Relaxed structures: PtIrSi2

Films of PtIrSi2 with (100) faces were cut to different thicknesses. Each has the bulk's composition, and bare surfaces. Indices refer to the conventional cell of the ordered crystal (Pmn21). The in-plane lattice was held at the bulk's, and all atoms relaxed.

The (100) surface of PtIrSi2 (Pmn21), 3.5 Å film, relaxed in PBEsol (Quantum ESPRESSO):
8
Lattice="5.421 0 0 0 6.0189 0 0 0 14.7711" pbc="T T F"
Si 2.71 0 6.166
Si 0 3.009 6.166
Ir 1.355 1.505 7.386
Pt 4.066 1.505 7.386
Pt 1.355 4.514 7.386
Ir 4.066 4.514 7.386
Si 0 0 8.605
Si 2.71 3.009 8.605

The (100) surface of PtIrSi2 (Pmn21), 7.1 Å film, relaxed in PBEsol (Quantum ESPRESSO):
16
Lattice="5.421 0 0 0 6.0189 0 0 0 18.3133" pbc="T T F"
Si 3.029 5.659 6.545
Pt 3.941 1.781 6.626
Si 0.331 3.334 6.581
Ir 1.246 1.226 6.707
Ir 4.041 4.265 8.16
Pt 1.335 4.801 8.219
Si 5.046 0.499 8.288
Si 2.332 2.511 8.306
Si 0.375 3.508 10.025
Si 3.089 5.521 10.007
Pt 4.086 1.792 10.095
Ir 1.38 1.255 10.153
Ir 4.175 4.236 11.607
Si 5.09 0.324 11.732
Pt 1.48 4.79 11.688
Si 2.392 2.65 11.768
